Hexagonal KIBr2 from first principles

The starting structure is a calculated one from the Alexandria database (agm003612131).

Method
The geometry is from r2SCAN (our DFT code, 500 eV cutoff) under symmetry constraints. Values from the hybrid HSE06 (VASP) and PBEsol (our DFT code) follow a separate relaxation.

Computing times, on virtual CPUs of a shared AMD EPYC server
Method | k-points | One run
r2SCAN (our DFT code) | 6×6×2 | 36 s on 1 CPU
PBEsol (our DFT code) | 6×6×2 | 20 s on 1 CPU
SCAN (VASP) | 6×6×2 | not given
DD-RSH-CAM (VASP) | 3×3×1 | not given
HSE06 (VASP) | 4×4×1 | not given
One run is the wall time to compute the 8-atom cell from scratch, at fixed geometry with those k-points, plus any analysis of its bands, orbitals and charges, which differs between methods. One run of DD-RSH-CAM (VASP) leaves out the run for its permittivity. Semilocal runs correct the energies, forces and stresses of HSE06 (VASP) for a coarse k-mesh, and a single run's time leaves them out.

Spin-orbit coupling is left out of the properties listed below, though the crystal holds I. The formation energy's elemental references include the Br2 molecule and the I2 molecule. The HSE06 k-mesh is coarse, which can put its gap about 0.05 eV off.

Structure
The crystal is hexagonal (P63/mmc). Its primitive cell in POSCAR format:
KIBr2
1.0
5.2306 0 0
-2.6153 4.5298 0
0 0 16.4379
K Br I
2 4 2
Direct
0 0 0
0 0 0.5
0.3333 0.6667 0.0841
0.6667 0.3333 0.9159
0.6667 0.3333 0.5841
0.3333 0.6667 0.4159
0.3333 0.6667 0.25
0.6667 0.3333 0.75

Properties
Property | r2SCAN | HSE06 | PBEsol
Band gap (eV) | 2.06 | 2.98 | 1.81
Formation energy (eV/atom) | −1.172 | −1.074 | −1.091
Volume per atom (Å³) | 48.68 | 50.05 | 48.05
Mean static permittivity | 5.8 | n/a | 5.9
Harmonic-mean electron mass (m_e) | 0.718 | 0.669 | 0.692
Harmonic-mean hole mass (m_e) | 1.99 | 2.05 | 1.88

In r2SCAN the gap is direct; the valence edge is mainly I p and Br p; the conduction edge is mainly I p and Br p. The hybrid DD-RSH-CAM in the program VASP disagrees on the band gap, giving 4.52 eV. LDA in the program VASP disagrees on the volume per atom, giving 43.65 Å³.

Stability
At 0 K, r2SCAN finds a vibration that is very soft or unstable.